Relaxed structures: LiMgPtSn

In LiMgPtSn, every Pt atom was replaced by Rh, Pd or Ag. Each began in the structure of LiMgPtSn, and the atoms and the lattice relaxed within its symmetry.

LiMgRhSn (F-43m), relaxed in LDA (GPAW):
{"group": "F-43m", "cell": {"a": 6.284}, "sites": [["Li", "4c", 0.25, 0.25, 0.25], ["Mg", "4b", 0, 0, 0.5], ["Rh", "4d", 0.25, 0.25, 0.75], ["Sn", "4a", 0, 0, 0]]}

LiMgAgSn (F-43m), unstable to distortion according to a learned potential, relaxed in LDA (GPAW):
{"group": "F-43m", "cell": {"a": 6.552}, "sites": [["Ag", "4d", 0.25, 0.25, 0.75], ["Li", "4c", 0.25, 0.25, 0.25], ["Mg", "4b", 0, 0, 0.5], ["Sn", "4a", 0, 0, 0]]}
